Relaxed structures: GeSi2C2Sn

Films of GeSi2C2Sn with (100) faces were cut to different thicknesses. Each has the bulk's composition, and bare surfaces. Indices refer to the conventional cell of the ordered crystal (Imm2). The in-plane lattice was held at the bulk's, and all atoms relaxed.

GeSi2C2Sn (Imm2), relaxed in PBEsol (GPAW):
{"group": "Imm2", "cell": {"a": 3.117, "b": 11.397, "c": 4.981}, "sites": [["C", "4d", 0, 0.3021, 0.9891], ["Ge", "2a", 0, 0, 0.087], ["Si", "4d", 0, 0.1982, 0.278], ["Sn", "2b", 0, 0.5, 0.1289]]}

The (100) surface of GeSi2C2Sn (Imm2), 4.7 Å film, relaxed in PBEsol (GPAW):
18
Lattice="4.9813 0 0 0 11.3972 0 0 0 16.1162" pbc="T T F"
Sn 1.619 0 6.316
C 2.449 1.979 6.443
C 2.449 9.419 6.443
Ge 2.185 5.699 6.657
Si 1.362 3.367 6.809
Si 1.362 8.031 6.809
Ge 4.602 0 8.058
Si 3.427 2.139 8.058
C 4.897 3.345 8.058
Sn 4.466 5.699 8.058
C 4.897 8.052 8.058
Si 3.427 9.258 8.058
Si 1.362 3.367 9.308
Si 1.362 8.031 9.308
Ge 2.185 5.699 9.459
C 2.449 1.979 9.674
C 2.449 9.419 9.674
Sn 1.619 0 9.801

The (100) surface of GeSi2C2Sn (Imm2), 6.2 Å film, relaxed in PBEsol (GPAW):
24
Lattice="4.9813 0 0 0 11.3972 0 0 0 17.6744" pbc="T T F"
Sn 1.451 0 6.275
Ge 2.201 5.699 6.447
C 2.427 1.965 6.569
C 2.427 9.432 6.569
Si 1.404 3.387 6.859
Si 1.404 8.01 6.859
Sn 4.423 5.699 7.849
Si 3.549 2.163 8.015
C 4.953 3.433 8.015
C 4.953 7.964 8.015
Si 3.549 9.234 8.015
Ge 4.619 0 8.376
Ge 2.128 5.699 9.298
C 2.462 2.265 9.659
Si 1.059 3.535 9.659
Si 1.059 7.862 9.659
C 2.462 9.132 9.659
Sn 1.933 0 9.825
Si 3.894 2.312 10.815
Si 3.894 9.085 10.815
C 4.918 3.733 11.105
C 4.918 7.664 11.105
Ge 4.691 0 11.228
Sn 3.942 5.699 11.399

The (100) surface of GeSi2C2Sn (Imm2), 7.8 Å film, relaxed in PBEsol (GPAW):
30
Lattice="4.9813 0 0 0 11.3972 0 0 0 19.2325" pbc="T T F"
Ge 2.239 5.699 6.251
Sn 1.6 0 6.395
C 2.44 2.045 6.518
C 2.44 9.352 6.518
Si 1.414 3.459 6.857
Si 1.414 7.938 6.857
Sn 4.287 5.699 7.897
Si 3.537 2.213 8.009
C 4.954 3.474 8.038
C 4.954 7.923 8.038
Si 3.537 9.184 8.009
Ge 4.567 0 8.158
Sn 1.883 0 9.616
C 2.525 2.261 9.616
Si 1.068 3.442 9.616
Ge 2.09 5.699 9.616
Si 1.068 7.955 9.616
C 2.525 9.137 9.616
Ge 4.567 0 11.074
Si 3.537 2.213 11.223
C 4.954 3.474 11.194
C 4.954 7.923 11.194
Si 3.537 9.184 11.223
Sn 4.287 5.699 11.335
Si 1.414 3.459 12.376
Si 1.414 7.938 12.376
C 2.44 2.045 12.715
C 2.44 9.352 12.715
Sn 1.6 0 12.838
Ge 2.239 5.699 12.981

The (100) surface of GeSi2C2Sn (Imm2), 9.3 Å film, relaxed in PBEsol (GPAW):
36
Lattice="4.9813 0 0 0 11.3972 0 0 0 20.7906" pbc="T T F"
Sn 1.585 0 6.333
C 2.461 1.99 6.53
Ge 2.152 5.699 6.537
C 2.461 9.407 6.53
Si 1.408 3.371 6.866
Si 1.408 8.026 6.866
Sn 4.446 5.699 7.819
Si 3.551 2.17 8.017
C 4.96 3.407 8.045
C 4.96 7.99 8.045
Si 3.551 9.227 8.017
Ge 4.588 0 8.084
Ge 2.078 5.699 9.343
C 2.518 2.201 9.632
Si 1.085 3.43 9.614
Si 1.085 7.968 9.614
C 2.518 9.196 9.632
Sn 1.752 0 9.661
Sn 4.243 5.699 11.129
Si 3.576 2.269 11.176
C 0.027 3.497 11.159
C 0.027 7.9 11.159
Si 3.576 9.128 11.176
Ge 4.569 0 11.448
C 2.469 2.292 12.745
Ge 2.097 5.699 12.707
C 2.469 9.106 12.745
Si 1.061 3.528 12.774
Si 1.061 7.869 12.774
Sn 1.956 0 12.972
Si 3.899 2.328 13.925
Si 3.899 9.069 13.925
Ge 4.643 0 14.253
C 4.952 3.708 14.26
C 4.952 7.689 14.26
Sn 4.076 5.699 14.458
